Hf4ZrS2Se8 (P-3m1)

The starting structure is that of HfSe2 (P-3m1), with 1/5 of the Hf replaced by Zr and 1/5 of the Se replaced by S in one ordered arrangement.

The geometry is from PBE+D3(BJ) (VASP, 450 eV cutoff) under symmetry constraints. Single-point runs followed with the hybrid HSE06@PBE (GPAW). Values from the machine-learned potential PET-OMAD-S+D3(BJ) follow a separate relaxation.

Computing times, on virtual CPUs of a shared server
Method | k-points | One run
PBE+D3(BJ) (VASP) | 8×8×1 | not given
HSE06@PBE (GPAW) | 5×5×1 | 4.9 min on 4 CPUs
PET-OMAD-S+D3(BJ) | n/a | under 1 s on 1 CPU
One run is the wall time to compute the 15-atom cell from scratch, at fixed geometry with those k-points, plus any analysis of its bands, orbitals and charges, which differs between methods.

The HSE06@PBE k-mesh misses a band edge, which was reached by a step of 0.08 eV along the PBE+D3(BJ) bands. The formation energy's elemental references include the S8 molecule.

{"space_group": "P-3m1 (No. 164)", "abc_angstrom": [3.697, 3.697, 30.036], "angles": [90, 90, 120], "sites": [["S", "2d", 0.6667, 0.3333, 0.2507], ["Se", "2d", 0.3333, 0.6667, 0.1544], ["Se", "2d", 0.6667, 0.3333, 0.0484], ["Se", "2d", 0.6667, 0.3333, 0.4462], ["Se", "2d", 0.3333, 0.6667, 0.3505], ["Zr", "1b", 0, 0, 0.5], ["Hf", "2c", 0, 0, 0.2967], ["Hf", "2c", 0, 0, 0.1014]]}

Zr has 6 Se at 2.68 Å.

Property | PBE+D3(BJ) | HSE06@PBE | PET-OMAD-S+D3(BJ)
Band gap (eV) | 0.20 | 1.02 | n/a
Formation energy (eV/atom) | −1.407 | n/a | −1.389
Volume per atom (Å³) | 23.70 | n/a | 22.05
Bulk modulus (GPa) | n/a | n/a | 45

At 0 K, PET-OMAD-S+D3(BJ) finds no imaginary vibration in a supercell of 60 atoms.